Relaxed structures: Ta2FeIr2NiZn2

In Ta2FeIr2NiZn2, one Zn atom in 8 was replaced by Al, Cu or In. All runs used one cell of 32 atoms, in which the atoms and the lattice relaxed.

Ta2FeIr2NiZn2 (P-4m2), relaxed in PBEsol:
{"group": "P-4m2", "cell": {"a": 3.995, "c": 6.876}, "sites": [["Fe", "1a", 0, 0, 0], ["Ir", "1b", 0.5, 0.5, 0], ["Ir", "1d", 0, 0, 0.5], ["Ni", "1c", 0.5, 0.5, 0.5], ["Ta", "2g", 0, 0.5, 0.242], ["Zn", "2g", 0, 0.5, 0.7505]]}

Ta2FeIr2NiZn2 (P-4m2), relaxed in r2SCAN:
{"group": "P-4m2", "cell": {"a": 4.064, "c": 6.735}, "sites": [["Fe", "1a", 0, 0, 0], ["Ir", "1b", 0.5, 0.5, 0], ["Ir", "1d", 0, 0, 0.5], ["Ni", "1c", 0.5, 0.5, 0.5], ["Ta", "2g", 0, 0.5, 0.2421], ["Zn", "2g", 0, 0.5, 0.7506]]}

Al substituting for Zn in Ta2FeIr2NiZn2 (P-4m2), 1 in 8, relaxed in PBEsol:
32
Lattice="0 7.9943 0 -7.9943 0 0 3.9972 3.9971 6.8819" pbc="T T T"
Ir -6.003 1.999 0.017
Ir -1.991 1.999 0.017
Fe 0 4.003 0.024
Fe 0 7.989 0.024
Ta -3.997 5.996 1.639
Ta -3.997 1.999 1.664
Ta 0 1.999 1.691
Zn -6.003 4.004 1.714
Zn -1.991 4.004 1.714
Ta 0 5.996 1.668
Zn -6.003 7.988 1.714
Zn -1.991 7.988 1.714
Ir -3.997 4.002 3.415
Ni -5.996 5.996 3.421
Ni -1.998 5.996 3.421
Ir -3.997 7.99 3.415
Ir 0 3.984 3.484
Ir 0 8.007 3.484
Ni -2 9.993 3.46
Ni 2 9.993 3.46
Ta -2.036 4.024 5.215
Ta 2.036 4.024 5.215
Zn -3.997 5.996 5.167
Zn 0 5.996 5.178
Ta -2.036 7.967 5.215
Ta 2.036 7.967 5.215
Zn -3.997 9.993 5.153
Al 0 9.993 5.175
Fe 0 3.998 6.856
Fe 0 7.993 6.856
Ir -1.996 9.993 6.853
Ir 1.996 9.993 6.853

Al substituting for Zn in Ta2FeIr2NiZn2 (P-4m2), 1 in 8, relaxed in r2SCAN:
32
Lattice="0 8.1335 0 -8.1334 0 0 4.0667 4.0667 6.738" pbc="T T T"
Ir -6.109 2.033 0.017
Ir -2.025 2.033 0.017
Fe 0 4.074 0.029
Fe 0 8.126 0.029
Ta -4.067 2.033 1.629
Ta -4.067 6.1 1.611
Ta 0 6.1 1.636
Ta 0 2.033 1.658
Zn -6.109 4.074 1.68
Zn -2.025 4.074 1.68
Zn -6.109 8.126 1.68
Zn -2.025 8.126 1.68
Ir -4.067 4.07 3.34
Ni -6.103 6.1 3.347
Ni -2.03 6.1 3.347
Ir -4.067 8.13 3.34
Ir 0 4.05 3.418
Ir 0 8.15 3.418
Ni -2.035 10.167 3.391
Ni 2.035 10.167 3.391
Zn -4.067 10.167 5.046
Ta -2.071 4.093 5.103
Ta 2.071 4.093 5.103
Zn -4.067 6.1 5.055
Zn 0 6.1 5.069
Ta -2.071 8.107 5.103
Ta 2.071 8.107 5.103
Al 0 10.167 5.065
Fe 0 4.064 6.705
Fe 0 8.136 6.705
Ir -2.026 10.167 6.706
Ir 2.026 10.167 6.706

Cu substituting for Zn in Ta2FeIr2NiZn2 (P-4m2), 1 in 8, relaxed in PBEsol:
32
Lattice="0 7.9727 0 -7.9751 0 0 3.9876 3.9864 6.8809" pbc="T T T"
Fe -3.988 3.993 0.015
Ir -5.971 5.98 0.018
Ir -2.004 5.98 0.018
Fe -3.988 7.966 0.015
Ta 0 1.993 1.636
Ta -3.988 1.993 1.671
Zn -5.976 3.981 1.72
Zn -1.999 3.981 1.72
Ta -3.988 5.98 1.693
Ta 0 5.98 1.663
Zn -5.976 7.978 1.72
Zn -1.999 7.978 1.72
Ni -1.983 1.993 3.429
Ni 1.983 1.993 3.429
Ir 0 3.976 3.417
Ir 0 7.983 3.417
Ir -3.988 3.98 3.461
Ni -1.99 5.98 3.456
Ni 1.99 5.98 3.456
Ir -3.988 7.979 3.461
Zn 0 5.98 5.143
Ta -1.958 3.957 5.213
Ta 1.958 3.957 5.213
Zn -3.988 5.98 5.165
Ta -1.958 8.002 5.213
Ta 1.958 8.002 5.213
Zn -3.988 9.966 5.175
Cu 0 9.966 5.162
Fe -3.988 3.983 6.866
Ir -1.982 5.98 6.864
Ir 1.982 5.98 6.864
Fe -3.988 7.976 6.866

Cu substituting for Zn in Ta2FeIr2NiZn2 (P-4m2), 1 in 8, relaxed in r2SCAN:
32
Lattice="0 8.1005 0 -8.1 0 0 4.05 4.0503 6.758" pbc="T T T"
Fe -4.05 4.058 0.021
Ir -6.067 6.075 0.021
Ir -2.033 6.075 0.021
Fe -4.05 8.093 0.021
Ta -4.05 2.025 1.64
Ta 0 2.025 1.606
Ta 0 6.075 1.63
Zn -6.07 4.045 1.686
Zn -2.03 4.045 1.686
Ta -4.05 6.075 1.661
Zn -6.07 8.106 1.686
Zn -2.03 8.106 1.686
Ni -2.015 2.025 3.363
Ni 2.015 2.025 3.363
Ir -4.05 4.044 3.401
Ir 0 4.043 3.352
Ni -2.021 6.075 3.398
Ni 2.021 6.075 3.398
Ir -4.05 8.107 3.401
Ir 0 8.107 3.352
Ta -1.988 4.02 5.123
Ta 1.988 4.02 5.123
Zn -4.05 6.075 5.074
Zn 0 6.075 5.057
Ta -1.988 8.131 5.123
Ta 1.988 8.131 5.123
Zn -4.05 10.126 5.086
Cu 0 10.126 5.068
Fe -4.05 4.049 6.74
Ir -2.014 6.075 6.74
Ir 2.014 6.075 6.74
Fe -4.05 8.102 6.74

In substituting for Zn in Ta2FeIr2NiZn2 (P-4m2), 1 in 8, spin-polarized, relaxed in PBEsol:
32
Lattice="0 8.0065 0 -8.0064 0 0 4.0032 4.0032 6.9416" pbc="T T T"
Fe -4.003 0.024 0.026
Fe 0 0.014 0.005
Ir -6.023 2.002 0.019
Ir -1.983 2.002 0.019
Fe -4.003 3.979 0.026
Fe 0 3.989 0.005
Ir -6.038 6.005 0.014
Ir -1.969 6.005 0.014
Ta -4.003 2.002 1.67
Ta 0 2.002 1.716
Zn -6.005 4.005 1.73
Zn -2.001 4.005 1.73
Ta -4.003 6.005 1.668
Ta 0 6.005 1.674
Zn -6.005 8.005 1.73
Zn -2.001 8.005 1.73
Ni -5.955 2.002 3.443
Ni -2.052 2.002 3.443
Ir -4.003 4.009 3.454
Ir 0 4.065 3.453
Ni -5.998 6.005 3.458
Ni -2.008 6.005 3.458
Ir 0 7.945 3.453
Ir -4.003 8.001 3.454
Zn -4.003 6.005 5.203
Zn 0 6.005 5.247
Zn -4.003 10.008 5.204
In 0 10.008 5.183
Ta -2.051 4.044 5.267
Ta 2.051 4.044 5.267
Ta -2.051 7.965 5.267
Ta 2.051 7.965 5.267

In substituting for Zn in Ta2FeIr2NiZn2 (P-4m2), 1 in 8, spin-polarized, relaxed in r2SCAN (doubtful):
32
Lattice="0 8.4534 0 -8.4542 0 0 4.2271 4.2267 6.4042" pbc="T T T"
Fe -4.227 0.032 0.031
Ir -6.353 2.113 0.008
Ir -2.101 2.113 0.008
Fe -4.227 4.194 0.031
Ir -6.37 6.34 0.022
Ir -2.085 6.34 0.022
Ta -4.227 2.113 1.566
Ta 0 2.113 1.568
Zn -6.338 4.226 1.606
Zn -2.116 4.226 1.606
Ta -4.227 6.34 1.587
Ta 0 6.34 1.564
Zn -6.338 8.455 1.606
Zn -2.116 8.455 1.606
Ni -6.282 2.113 3.17
Ni -2.173 2.113 3.17
Ir -4.227 4.229 3.202
Ir 0 4.278 3.178
Ni -6.344 6.34 3.191
Ni -2.11 6.34 3.191
Ir 0 8.402 3.178
Ir -4.227 8.451 3.202
Ta -2.141 4.254 4.837
Ta 2.141 4.254 4.837
Zn -4.227 6.34 4.794
Zn 0 6.34 4.82
Ta -2.141 8.426 4.837
Ta 2.141 8.426 4.837
Zn -4.227 10.567 4.8
In 0 10.567 4.778
Fe 4.227 4.236 6.403
Fe 4.227 8.444 6.403
